Relaxed structures: Fe3PtPd2

In Fe3PtPd2, every Pd atom was replaced by Mn, Co or Ni. Each began in the structure of Fe3PtPd2, and the atoms and the lattice relaxed within its symmetry.

Fe3PtPd2 (P4/mmm), spin-polarized, relaxed in LAK (VASP):
{"group": "P4/mmm", "cell": {"a": 2.769, "c": 11.409}, "sites": [["Fe", "1a", 0, 0, 0], ["Fe", "2g", 0, 0, 0.3358], ["Pd", "2h", 0.5, 0.5, 0.1671], ["Pt", "1d", 0.5, 0.5, 0.5]]}

Fe3PtCo2 (P4/mmm), spin-polarized, relaxed in PBE (VASP):
{"group": "P4/mmm", "cell": {"a": 2.77, "c": 9.637}, "sites": [["Co", "2h", 0.5, 0.5, 0.1497], ["Fe", "1a", 0, 0, 0], ["Fe", "2g", 0, 0, 0.3084], ["Pt", "1d", 0.5, 0.5, 0.5]]}

Fe3PtCo2 (P4/mmm), spin-polarized, relaxed in LAK (VASP):
{"group": "P4/mmm", "cell": {"a": 2.852, "c": 9.532}, "sites": [["Co", "2h", 0.5, 0.5, 0.155], ["Fe", "1a", 0, 0, 0], ["Fe", "2g", 0, 0, 0.3098], ["Pt", "1d", 0.5, 0.5, 0.5]]}

Fe3PtNi2 (P4/mmm), spin-polarized, relaxed in LAK (VASP):
{"group": "P4/mmm", "cell": {"a": 2.677, "c": 10.744}, "sites": [["Fe", "1a", 0, 0, 0], ["Fe", "2g", 0, 0, 0.3194], ["Ni", "2h", 0.5, 0.5, 0.1577], ["Pt", "1d", 0.5, 0.5, 0.5]]}

Fe3PtNi2 (P4/mmm), held on the lattice of Fe3PtPd2, spin-polarized, relaxed in PBE (VASP):
{"group": "P4/mmm", "cell": {"a": 2.717, "c": 11.297}, "sites": [["Fe", "1a", 0, 0, 0], ["Fe", "2g", 0, 0, 0.3214], ["Ni", "2h", 0.5, 0.5, 0.1601], ["Pt", "1d", 0.5, 0.5, 0.5]]}

Fe3PtNi2 (P4/mmm), held on the lattice of Fe3PtPd2, spin-polarized, relaxed in LAK (VASP):
{"group": "P4/mmm", "cell": {"a": 2.769, "c": 11.409}, "sites": [["Fe", "1a", 0, 0, 0], ["Fe", "2g", 0, 0, 0.3224], ["Ni", "2h", 0.5, 0.5, 0.157], ["Pt", "1d", 0.5, 0.5, 0.5]]}
